Relaxed structures: SrCaMgP2

In SrCaMgP2, a fraction x of the Mg atoms was replaced by Cd. Every composition used one cell of 10 atoms with 2 of these sites, and the atoms and the lattice relaxed.

SrCaMgP2 (Cmc21), relaxed in PBEsol (VASP):
{"group": "Cmc2_1", "cell": {"a": 4.245, "b": 16.479, "c": 6.931}, "sites": [["Ca", "4a", 0, 0.0303, 0.6792], ["Mg", "4a", 0, 0.4044, 0.8409], ["P", "4a", 0, 0.1694, 0.4368], ["P", "4a", 0, 0.4428, 0.4712], ["Sr", "4a", 0, 0.2002, 0.9954]]}

SrCaMgP2 (Cmc21), relaxed in OFR2 (VASP):
{"group": "Cmc2_1", "cell": {"a": 4.241, "b": 16.495, "c": 6.947}, "sites": [["Ca", "4a", 0, 0.0305, 0.6795], ["Mg", "4a", 0, 0.4047, 0.8403], ["P", "4a", 0, 0.1689, 0.4362], ["P", "4a", 0, 0.4429, 0.4721], ["Sr", "4a", 0, 0.2003, 0.9954]]}

Sr2Ca2MgCdP4 (Cm), relaxed in PBEsol (VASP):
{"group": "Cm", "cell": {"a": 16.538, "b": 4.241, "c": 6.904, "beta": 90.09}, "sites": [["Ca", "2a", 0.0304, 0, 0.3251], ["Ca", "2a", 0.4704, 0.5, 0.8215], ["Cd", "2a", 0.0966, 0.5, 0.6617], ["Mg", "2a", 0.4031, 0, 0.1571], ["P", "2a", 0.0567, 0.5, 0.0361], ["P", "2a", 0.1727, 0, 0.5541], ["P", "2a", 0.3298, 0.5, 0.0597], ["P", "2a", 0.4411, 0, 0.5286], ["Sr", "2a", 0.1993, 0, 0.0028], ["Sr", "2a", 0.3, 0.5, 0.5062]]}

Sr2Ca2MgCdP4 (Cm), relaxed in OFR2 (VASP):
{"group": "Cm", "cell": {"a": 16.588, "b": 4.242, "c": 6.913, "beta": 90.14}, "sites": [["Ca", "2a", 0.0298, 0, 0.1785], ["Ca", "2a", 0.4696, 0.5, 0.675], ["Cd", "2a", 0.4032, 0, 0.338], ["Mg", "2a", 0.097, 0.5, 0.8423], ["P", "2a", 0.0591, 0.5, 0.4724], ["P", "2a", 0.1699, 0, 0.9406], ["P", "2a", 0.3272, 0.5, 0.447], ["P", "2a", 0.4437, 0, 0.9637], ["Sr", "2a", 0.1997, 0, 0.4934], ["Sr", "2a", 0.3007, 0.5, 0.9961]]}

SrCaCdP2 (Cmc21), relaxed in PBEsol (VASP) (doubtful: two programs disagree under PBEsol):
{"group": "Cmc2_1", "cell": {"a": 4.238, "b": 16.577, "c": 6.885}, "sites": [["Ca", "4a", 0, 0.0298, 0.6742], ["Cd", "4a", 0, 0.4025, 0.8399], ["P", "4a", 0, 0.1732, 0.4489], ["P", "4a", 0, 0.4413, 0.4637], ["Sr", "4a", 0, 0.1993, 0.9968]]}
